Tetragonal TaNi from first principles

TaNi was derived from VPt (P4/mmm) by replacing V by Ta, then replacing Pt by Ni.

We optimised the atoms and lattice with plane-wave r2SCAN in our DFT code, keeping the symmetry. We then ran RPA@r2SCAN (VASP) on the result. For comparison we relaxed it with the hybrid HSE06 (our DFT code) and PBEsol (VASP).

Computing times, on virtual CPUs of a shared Intel Xeon server
Method | k-points | One run
r2SCAN (our DFT code) | 13×13×9 | 25 s on 1 CPU
r2SCAN (VASP) | 13×13×9 | not given
PBEsol (VASP) | 13×13×9 | not given
MS0 (VASP) | 13×13×9 | not given
TPSS (VASP) | 13×13×9 | not given
HSE06 (our DFT code) | 11×11×7 | 30 s on 2 CPUs
HISS (our DFT code) | 11×11×7 | 32 s on 2 CPUs
RPA@r2SCAN (VASP) | n/a | not given
One run is the wall time to compute the 2-atom cell from scratch, at fixed geometry with those k-points, plus any analysis of its bands, orbitals and charges, which differs between methods. The RPA's time for a cell covers about twenty starts of its program, on the primitive cell and several k-meshes, which count as one run.

The properties listed below are for a state with no moment on Ni. The RPA's numerical error is about 5 meV per atom in a crystal with a clear gap and 15 in one without, or at times three times that, so it doesn't resolve smaller differences. Its formation energies count from magnetic elements whose own energies can be 0.1 to 0.2 eV per atom off. HSE06 tends to make a metal's bands too wide and its moments too large, so a GGA is often nearer to measurement. The density of states is a broadened average over interpolated bands, and can be 20% or more from the value at the Fermi level itself.

The crystal is tetragonal (P4/mmm). Its primitive cell in fractional coordinates:
a, b, c = 2.733, 2.733, 3.757 Å; α, β, γ = 90°, 90°, 90°
Ta 0 0 0
Ni 0.5 0.5 0.5

Property | Method and value
Formation energy (eV/atom) | r2SCAN gives −0.126, HSE06 gives −0.070, PBEsol gives −0.166, RPA@r2SCAN gives −0.125
Volume per atom (Å³) | r2SCAN gives 14.03, HSE06 gives 13.99, PBEsol gives 13.86
Bulk modulus (GPa) | HSE06 gives 220, PBEsol gives 225
Density of states at E_F (states/eV per atom) | r2SCAN gives 0.92, HSE06 gives 0.69, PBEsol gives 0.94
Shear modulus (GPa) | PBEsol gives 58
Debye temperature from elasticity (K) | PBEsol gives 282

It has no band gap in r2SCAN, and the states at the Fermi level are mainly Ta d and Ni d. It has none in HSE06 or HISS either. The force field EAM has no result, as it relaxes the crystal to another structure.

At 0 K, r2SCAN finds no imaginary vibration at the zone centre, though the machine-learned potential PET-OMat-S finds almost no stiffness against one strain.